Relaxed structures: ZnSiN2

Biaxial strain was applied to ZnSiN2 in the (001) plane. Positive strain is tensile. The atoms and the rest of the lattice relaxed, so that the only stress is the imposed one.

ZnSiN2 (Pna21), -1% biaxial strain in the (001) plane, relaxed in r2SCAN:
{"group": "Pna2_1", "cell": {"a": 5.182, "b": 6.191, "c": 5.045}, "sites": [["N", "4a", 0.0559, 0.5993, 0.3451], ["N", "4a", 0.1063, 0.1509, 0.4043], ["Si", "4a", 0.0732, 0.6247, 0.001], ["Zn", "4a", 0.0836, 0.1251, 0.0018]]}

ZnSiN2 (Pna21), -1% biaxial strain in the (001) plane, relaxed in PBEsol:
{"group": "Pna2_1", "cell": {"a": 5.184, "b": 6.173, "c": 5.049}, "sites": [["N", "4a", 0.0572, 0.6007, 0.346], ["N", "4a", 0.1052, 0.1494, 0.4026], ["Si", "4a", 0.0738, 0.6247, 0.001], ["Zn", "4a", 0.0841, 0.1252, 0.0026]]}

ZnSiN2 (Pna21), -1% biaxial strain in the (001) plane, relaxed in r2SCAN+D3(BJ):
{"group": "Pna2_1", "cell": {"a": 5.164, "b": 6.169, "c": 5.029}, "sites": [["N", "4a", 0.0562, 0.5995, 0.3452], ["N", "4a", 0.1059, 0.1506, 0.404], ["Si", "4a", 0.0734, 0.6247, 0.001], ["Zn", "4a", 0.0834, 0.1251, 0.002]]}

ZnSiN2 (Pna21), -0.5% biaxial strain in the (001) plane, relaxed in r2SCAN+D3(BJ):
{"group": "Pna2_1", "cell": {"a": 5.19, "b": 6.2, "c": 5.017}, "sites": [["N", "4a", 0.056, 0.5993, 0.346], ["N", "4a", 0.1066, 0.1511, 0.4044], ["Si", "4a", 0.0731, 0.6249, 0.0008], ["Zn", "4a", 0.0834, 0.1248, 0.0009]]}

ZnSiN2 (Pna21), +0.5% biaxial strain in the (001) plane, relaxed in r2SCAN+D3(BJ):
{"group": "Pna2_1", "cell": {"a": 5.243, "b": 6.263, "c": 4.994}, "sites": [["N", "4a", 0.0556, 0.5989, 0.3475], ["N", "4a", 0.1079, 0.1521, 0.4053], ["Si", "4a", 0.0727, 0.6253, 0.0005], ["Zn", "4a", 0.0834, 0.1242, 0.9989]]}

ZnSiN2 (Pna21), +1% biaxial strain in the (001) plane, relaxed in r2SCAN+D3(BJ):
{"group": "Pna2_1", "cell": {"a": 5.269, "b": 6.294, "c": 4.982}, "sites": [["N", "4a", 0.0554, 0.5987, 0.3482], ["N", "4a", 0.1085, 0.1526, 0.4058], ["Si", "4a", 0.0724, 0.6254, 0.0003], ["Zn", "4a", 0.0835, 0.1239, 0.9979]]}

ZnSiN2 (Pna21), +1% biaxial strain in the (001) plane, other dimensions held, relaxed in r2SCAN+D3(BJ):
{"group": "Pna2_1", "cell": {"a": 5.269, "b": 6.294, "c": 5.006}, "sites": [["N", "4a", 0.0553, 0.5985, 0.3475], ["N", "4a", 0.1085, 0.1525, 0.4058], ["Si", "4a", 0.0724, 0.6253, 0.0004], ["Zn", "4a", 0.0838, 0.1242, 0.9985]]}
